Relaxed structures: Zn7SSe6

One point defect at a time was put into Zn7SSe6: Zn vacancy (site 3 of 4); Zn vacancy (site 4 of 4); S-on-Se antisite (site 2 of 3). The perfect cell has 28 atoms. Its lattice was held, and the atoms relaxed.

A neutral Zn vacancy (site 3 of 4) in Zn7SSe6 (Imm2), 28-atom cell, spin-polarized, relaxed in r2SCAN:
27
Lattice="3.9778 0 -5.6215 3.9778 0 5.6215 -1.9889 -13.9324 -2.8108" pbc="T T T"
Zn 3.976 -3.949 -5.596
Zn 3.979 -0.033 -5.514
Se 1.99 -12.016 -4.209
Se 1.982 -7.942 -4.213
Se 1.955 -3.931 -4.243
Zn 1.99 -9.974 -2.848
Zn 2.047 -5.891 -2.807
Zn 5.906 -5.886 -2.807
Zn 2.053 -1.939 -2.819
Zn 5.902 -1.939 -2.818
Se 0 -9.996 -1.401
Se 3.979 -9.982 -1.399
Se -0.001 -5.953 -1.423
Se 3.976 -5.818 -1.321
Se 3.977 -2.102 -1.324
Zn 3.978 -7.887 -0.089
Zn 0.001 -12.061 -0.04
Zn 3.98 -12.053 -0.039
Zn 0 -7.955 -0.02
Zn 3.979 -0.109 0.051
Se 1.989 -11.998 1.41
Se 1.995 -7.932 1.407
Se 2.018 -3.929 1.38
S 1.991 -0.025 1.403
S 5.966 -0.02 1.404
Zn 1.991 -9.96 2.771
Se 3.977 -1.951 4.202

A neutral Zn vacancy (site 3 of 4) in Zn7SSe6 (Imm2), 28-atom cell, spin-polarized, relaxed in PBEsol:
27
Lattice="3.9565 0 -5.5886 3.9565 0 5.5886 -1.9783 -13.8501 -2.7943" pbc="T T T"
Zn 3.955 -3.925 -5.542
Zn 3.958 -0.037 -5.479
Se 1.98 -11.957 -4.183
Se 1.97 -7.888 -4.187
Se 1.909 -3.906 -4.239
Zn 1.98 -9.918 -2.835
Zn 2.042 -5.847 -2.79
Zn 5.869 -5.84 -2.789
Zn 2.047 -1.934 -2.804
Zn 5.865 -1.935 -2.802
Se 0.001 -9.938 -1.391
Se 3.958 -9.914 -1.389
Se -0.001 -5.91 -1.413
Se 3.955 -5.732 -1.293
Se 3.955 -2.14 -1.299
Zn 3.957 -7.819 -0.097
Zn 0.001 -11.996 -0.043
Zn 3.959 -11.982 -0.042
Zn 0 -7.905 -0.02
Zn 3.958 -0.129 0.045
Se 1.979 -11.929 1.402
Se 1.986 -7.875 1.401
Se 2.043 -3.904 1.351
S 1.981 -0.034 1.394
S 5.933 -0.026 1.395
Zn 1.98 -9.898 2.753
Se 3.956 -1.946 4.177

A neutral Zn vacancy (site 4 of 4) in Zn7SSe6 (Imm2), 28-atom cell, spin-polarized, relaxed in r2SCAN:
27
Lattice="3.9778 0 -5.6215 3.9778 0 5.6215 -1.9889 -13.9324 -2.8108" pbc="T T T"
Zn 3.979 -0.012 -5.527
Se 1.99 -11.989 -4.21
Se 1.988 -7.948 -4.231
Se 1.988 -3.947 -4.227
Zn 1.99 -9.947 -2.832
Zn 1.987 -5.946 -2.77
Zn 1.99 -1.922 -2.835
Se -0.007 -9.978 -1.4
Se 3.985 -9.974 -1.4
Se -0.045 -5.97 -1.438
Se 4.016 -5.971 -1.436
Se 3.987 -1.967 -1.401
Zn 0.001 -12.033 -0.04
Zn 3.98 -12.026 -0.041
Zn 0.06 -7.93 0.002
Zn 3.916 -7.93 0.003
Zn 0.058 -4.008 -0.003
Zn 3.919 -4.01 -0.002
Zn 3.981 -0.02 0.092
Se 1.99 -11.977 1.413
S 1.991 -0.013 1.403
S 5.968 -0.005 1.405
Se 1.987 -7.817 1.49
Se 1.988 -4.072 1.487
Zn 1.99 -9.883 2.721
Zn 1.99 -1.986 2.71
Se 3.97 -1.961 4.22

A neutral Zn vacancy (site 4 of 4) in Zn7SSe6 (Imm2), 28-atom cell, spin-polarized, relaxed in PBEsol:
27
Lattice="3.9565 0 -5.5886 3.9565 0 5.5886 -1.9783 -13.8501 -2.7943" pbc="T T T"
Zn 3.958 -0.009 -5.495
Se 1.98 -11.92 -4.185
Se 1.977 -7.893 -4.205
Se 1.977 -3.93 -4.201
Zn 1.979 -9.885 -2.817
Zn 1.98 -1.912 -2.821
Zn 1.976 -5.91 -2.733
Se -0.081 -5.935 -1.452
Se -0.009 -9.915 -1.39
Se 3.966 -9.908 -1.39
Se 4.031 -5.937 -1.45
Se 3.966 -1.965 -1.392
Zn 0.002 -11.968 -0.044
Zn 3.958 -11.954 -0.043
Zn 0.065 -7.876 0.002
Zn 3.889 -7.875 0.003
Zn 0.064 -3.993 -0.003
Zn 3.891 -3.997 -0.002
Zn 3.959 -0.024 0.093
Se 1.979 -11.897 1.406
S 1.98 -0.023 1.394
S 5.936 -0.006 1.395
Se 1.976 -7.719 1.5
Se 1.977 -4.094 1.499
Zn 1.979 -9.802 2.696
Zn 1.979 -1.991 2.687
Se 3.947 -1.955 4.197

A neutral S-on-Se antisite (site 2 of 3) in Zn7SSe6 (Imm2), 28-atom cell, relaxed in r2SCAN:
28
Lattice="3.9778 0 -5.6215 3.9778 0 5.6215 -1.9889 -13.9324 -2.8108" pbc="T T T"
Zn 3.976 -0.007 -5.524
Se 1.989 -12.004 -4.214
Se 1.989 -7.958 -4.219
Se 1.989 -3.93 -4.218
Zn 1.989 -9.975 -2.833
Zn 1.989 -5.94 -2.82
Zn 1.989 -1.9 -2.829
Se 0 -10.01 -1.404
Se 3.978 -9.994 -1.406
Se -0.004 -5.944 -1.405
Se 3.982 -5.94 -1.407
Se 3.981 -1.967 -1.4
Zn 0 -12.066 -0.032
Zn 3.978 -12.037 -0.028
Zn -0.001 -7.979 -0.024
Zn 3.979 -7.97 -0.023
Zn 0.062 -3.959 0.037
Zn 3.915 -3.959 0.038
Zn 3.98 -0.016 0.099
Se 1.988 -11.988 1.409
Se 1.989 -7.916 1.404
S 1.989 -3.93 1.405
S 1.989 -0.046 1.404
S 5.967 -0.005 1.403
Zn 1.989 -9.948 2.785
Zn 1.989 -5.854 2.767
Zn 1.989 -1.984 2.758
Se 3.975 -1.963 4.222

A neutral S-on-Se antisite (site 2 of 3) in Zn7SSe6 (Imm2), 28-atom cell, relaxed in PBEsol:
28
Lattice="3.9565 0 -5.5886 3.9565 0 5.5886 -1.9783 -13.8501 -2.7943" pbc="T T T"
Zn 3.955 -0.007 -5.489
Se 1.979 -11.935 -4.189
Se 1.978 -7.91 -4.194
Se 1.978 -3.904 -4.195
Zn 1.978 -9.916 -2.817
Zn 1.978 -5.903 -2.803
Zn 1.978 -1.886 -2.812
Se -0.001 -9.954 -1.396
Se 3.957 -9.937 -1.398
Se -0.005 -5.909 -1.397
Se 3.961 -5.905 -1.398
Se 3.96 -1.955 -1.392
Zn 0 -11.999 -0.032
Zn 3.956 -11.97 -0.028
Zn -0.001 -7.934 -0.025
Zn 3.958 -7.924 -0.023
Zn 0.064 -3.935 0.038
Zn 3.892 -3.935 0.039
Zn 3.959 -0.017 0.102
Se 1.978 -11.918 1.401
Se 1.978 -7.867 1.397
S 1.978 -3.904 1.397
S 1.978 -0.048 1.395
S 5.935 -0.005 1.393
Zn 1.979 -5.816 2.75
Zn 1.978 -1.972 2.74
Zn 1.979 -9.888 2.768
Se 3.953 -1.95 4.197
